Monoclinic LuClBr2 from first principles

LuClBr2 was derived from YClBr2 (C2/m) by replacing Y by Lu.

How was it computed?
VASP relaxed the cell in r2SCAN+D3(BJ), with PBE PAW potentials (Cl, Br, Lu), a 500 eV cutoff, Gaussian smearing of 0.02 eV. That geometry also served for the hybrid HSE06+D3(BJ) (VASP). A copy was also relaxed with rev-vdW-DF2 (VASP).

Computing times, on virtual CPUs of a shared Intel Xeon server
Method | k-points | One run
r2SCAN+D3(BJ) (VASP) | 5×5×4 | 4.4 min on 4 CPUs
rev-vdW-DF2 (VASP) | 5×5×4 | 2.3 min on 6 CPUs
LAK (VASP) | 5×5×4 | 11 min on 2 CPUs
HSE12s (VASP) | 3×3×2 | 3.2 min on 12 CPUs
HSE06+D3(BJ) (VASP) | 3×3×2 | 4.7 min on 12 CPUs
HSE06+BSE (VASP) | 4×4×4 | 25 min on 16 CPUs
One run is the wall time to compute the 8-atom cell from scratch, at fixed geometry with those k-points, plus any analysis of its bands, orbitals and charges, which differs between methods. The time of a method with +BSE in its name includes its semilocal bands and screening, but not the run whose gap it borrows.

The formation energy's elemental references include the Br2 molecule.

What does the calculation predict?
Property | r2SCAN+D3(BJ) | HSE06+D3(BJ) | rev-vdW-DF2
Band gap (eV) | 4.51 | 5.30 | 3.86
Formation energy (eV/atom) | −2.395 | n/a | −2.197
Volume per atom (Å³) | 32.01 | n/a | 31.74
Bulk modulus (GPa) | 13 | n/a | 12
Harmonic-mean hole mass (m_e) | 1.32 | n/a | n/a
Shear modulus (GPa) | 6 | n/a | 7

In r2SCAN+D3(BJ) the gap is nearly direct; the valence edge is mainly Br p; the conduction edge is mainly Lu d.

What is known of its stability?
At 0 K, rev-vdW-DF2 finds no imaginary vibration at the zone centre.

Where are the atoms?
The crystal is monoclinic (C2/m). Its primitive cell in fractional coordinates:
a, b, c = 6.786, 6.786, 6.715 Å; α, β, γ = 99.8°, 99.8°, 118.53°
Cl 0.2092 0.2092 0.2318
Cl 0.7908 0.7908 0.7682
Br 0.0727 0.4177 0.7533
Br 0.9273 0.5823 0.2467
Br 0.5823 0.9273 0.2467
Br 0.4177 0.0727 0.7533
Lu 0.8352 0.1648 0
Lu 0.1648 0.8352 0

Lu has 4 Br at 2.74 and 2 Cl at 2.59 Å.